Relaxed structures: In5Al3N8

Biaxial strain was applied to In5Al3N8 in the (010) plane. Positive strain is tensile. Indices refer to the conventional cell of the ordered crystal (C2/m). On the hexagonal axes of the simpler crystal in which Al and In aren't told apart, (010) is of the type {11-20}. The atoms and the rest of the lattice relaxed, so that the only stress is the imposed one.

In5Al3N8 (C2/m), -0.5% biaxial strain in the (010) plane, relaxed in r2SCAN (VASP):
{"group": "C2/m", "cell": {"a": 10.892, "b": 6.311, "c": 5.404, "beta": 109.29}, "sites": [["Al", "2d", 0, 0.5, 0.5], ["Al", "4g", 0, 0.2547, 0], ["In", "2c", 0, 0, 0.5], ["In", "4f", 0.25, 0.25, 0.5], ["In", "4i", 0.2497, 0.5, 0.0046], ["N", "4i", 0.1092, 0.5, 0.2456], ["N", "4i", 0.1147, 0, 0.2239], ["N", "8j", 0.1123, 0.2645, 0.7513]]}

In5Al3N8 (C2/m), -0.5% biaxial strain in the (010) plane, relaxed in PBEsol (VASP):
{"group": "C2/m", "cell": {"a": 10.878, "b": 6.304, "c": 5.4, "beta": 109.31}, "sites": [["Al", "2d", 0, 0.5, 0.5], ["Al", "4g", 0, 0.2543, 0], ["In", "2c", 0, 0, 0.5], ["In", "4f", 0.25, 0.25, 0.5], ["In", "4i", 0.2498, 0.5, 0.0053], ["N", "4i", 0.1091, 0.5, 0.2456], ["N", "4i", 0.1145, 0, 0.2236], ["N", "8j", 0.1123, 0.2646, 0.7512]]}

In5Al3N8 (C2/m), +0.5% biaxial strain in the (010) plane, relaxed in r2SCAN (VASP):
{"group": "C2/m", "cell": {"a": 11.002, "b": 6.275, "c": 5.459, "beta": 109.29}, "sites": [["Al", "2d", 0, 0.5, 0.5], ["Al", "4g", 0, 0.2544, 0], ["In", "2c", 0, 0, 0.5], ["In", "4f", 0.25, 0.25, 0.5], ["In", "4i", 0.2498, 0.5, 0.0042], ["N", "4i", 0.1087, 0.5, 0.2436], ["N", "4i", 0.1142, 0, 0.2223], ["N", "8j", 0.1128, 0.2644, 0.7495]]}

In5Al3N8 (C2/m), +0.5% biaxial strain in the (010) plane, relaxed in PBEsol (VASP):
{"group": "C2/m", "cell": {"a": 10.987, "b": 6.267, "c": 5.454, "beta": 109.31}, "sites": [["Al", "2d", 0, 0.5, 0.5], ["Al", "4g", 0, 0.2541, 0], ["In", "2c", 0, 0, 0.5], ["In", "4f", 0.25, 0.25, 0.5], ["In", "4i", 0.2499, 0.5, 0.0049], ["N", "4i", 0.1086, 0.5, 0.2436], ["N", "4i", 0.1141, 0, 0.222], ["N", "8j", 0.1128, 0.2645, 0.7495]]}

In5Al3N8 (C2/m), +1% biaxial strain in the (010) plane, relaxed in r2SCAN (VASP):
{"group": "C2/m", "cell": {"a": 11.056, "b": 6.257, "c": 5.486, "beta": 109.29}, "sites": [["Al", "2d", 0, 0.5, 0.5], ["Al", "4g", 0, 0.2543, 0], ["In", "2c", 0, 0, 0.5], ["In", "4f", 0.25, 0.25, 0.5], ["In", "4i", 0.2499, 0.5, 0.0039], ["N", "4i", 0.1083, 0.5, 0.2424], ["N", "4i", 0.1138, 0, 0.2212], ["N", "8j", 0.1132, 0.2643, 0.7484]]}

In5Al3N8 (C2/m), +1% biaxial strain in the (010) plane, relaxed in PBEsol (VASP):
{"group": "C2/m", "cell": {"a": 11.042, "b": 6.249, "c": 5.482, "beta": 109.31}, "sites": [["Al", "2d", 0, 0.5, 0.5], ["Al", "4g", 0, 0.254, 0], ["In", "2c", 0, 0, 0.5], ["In", "4f", 0.25, 0.25, 0.5], ["In", "4i", 0.25, 0.5, 0.0046], ["N", "4i", 0.1083, 0.5, 0.2424], ["N", "4i", 0.1137, 0, 0.221], ["N", "8j", 0.1131, 0.2644, 0.7484]]}

In5Al3N8 (C2/m), +1% biaxial strain in the (010) plane, other dimensions held, relaxed in r2SCAN (VASP):
{"group": "C2/m", "cell": {"a": 11.056, "b": 6.292, "c": 5.486, "beta": 109.29}, "sites": [["Al", "2d", 0, 0.5, 0.5], ["Al", "4g", 0, 0.2545, 0], ["In", "2c", 0, 0, 0.5], ["In", "4f", 0.25, 0.25, 0.5], ["In", "4i", 0.2497, 0.5, 0.0036], ["N", "4i", 0.1086, 0.5, 0.2432], ["N", "4i", 0.1141, 0, 0.2221], ["N", "8j", 0.1129, 0.2643, 0.7492]]}

In5Al3N8 (C2/m), +1% biaxial strain in the (010) plane, other dimensions held, relaxed in PBEsol (VASP):
{"group": "C2/m", "cell": {"a": 11.042, "b": 6.285, "c": 5.482, "beta": 109.31}, "sites": [["Al", "2d", 0, 0.5, 0.5], ["Al", "4g", 0, 0.2541, 0], ["In", "2c", 0, 0, 0.5], ["In", "4f", 0.25, 0.25, 0.5], ["In", "4i", 0.2498, 0.5, 0.0043], ["N", "4i", 0.1086, 0.5, 0.2432], ["N", "4i", 0.114, 0, 0.2218], ["N", "8j", 0.1129, 0.2644, 0.7491]]}
